Relaxed structures: Sb2SSeTe

A second layer was laid on a sheet of Sb2SSeTe, in different stackings. The atoms and the in-plane lattice relaxed, and the threefold axis kept the layers from sliding.

A sheet of Sb2SSeTe, relaxed in PBE+D3(BJ) (VASP):
5
Lattice="-4.0389 0 0 2.0194 -3.4978 0 0 0 19.8545" pbc="T T F"
Te 0 -2.332 6.485
Sb -2.019 -1.166 8.308
Se 0 0 10.155
Sb 0 -2.332 12.026
S -2.019 -1.166 13.361

A sheet of Sb2SSeTe, two layers, parallel, Te over S, relaxed in PBE+D3(BJ) (VASP):
10
Lattice="-4.0346 0 0 2.0173 -3.494 0 0 0 30.3388" pbc="T T F"
Te -2.017 -1.165 6.498
Sb 0 0 8.322
Se 0 -2.329 10.172
Sb -2.017 -1.165 12.04
S 0 0 13.382
Te 0 0 16.963
Sb 0 -2.329 18.791
Se -2.017 -1.165 20.639
Sb 0 0 22.51
S 0 -2.329 23.847

A sheet of Sb2SSeTe, two layers, parallel, Te over Sb, relaxed in PBE+D3(BJ) (VASP):
10
Lattice="-4.041 0 0 2.0205 -3.4996 0 0 0 29.6388" pbc="T T F"
Te -2.021 -1.167 6.5
Sb 0 0 8.322
Se 0 -2.333 10.168
Sb -2.021 -1.167 12.028
S 0 0 13.365
Te -2.021 -1.167 16.28
Sb 0 0 18.1
Se 0 -2.333 19.944
Sb -2.021 -1.167 21.811
S 0 0 23.145

A sheet of Sb2SSeTe, two layers, parallel, Te over Se, relaxed in PBE+D3(BJ) (VASP):
10
Lattice="-4.0455 0 0 2.0227 -3.5035 0 0 0 29.6388" pbc="T T F"
Te -2.023 -1.168 6.629
Sb 0 0 8.448
Se 0 -2.336 10.294
Sb -2.023 -1.168 12.149
S 0 0 13.497
Te 0 -2.336 16.154
Sb -2.023 -1.168 17.974
Se 0 0 19.818
Sb 0 -2.336 21.686
S -2.023 -1.168 23.014

A sheet of Sb2SSeTe, two layers, turned 180°, Te over Sb, relaxed in PBE+D3(BJ) (VASP):
10
Lattice="-4.0415 0 0 2.0207 -3.5 0 0 0 29.6388" pbc="T T F"
Te -2.021 -1.167 6.554
Sb 0 0 8.376
Se 0 -2.333 10.223
Sb -2.021 -1.167 12.083
S 0 0 13.423
Te -2.021 -1.167 16.222
Sb 0 -2.333 18.039
Se 0 0 19.89
Sb -2.021 -1.167 21.759
S 0 -2.333 23.093
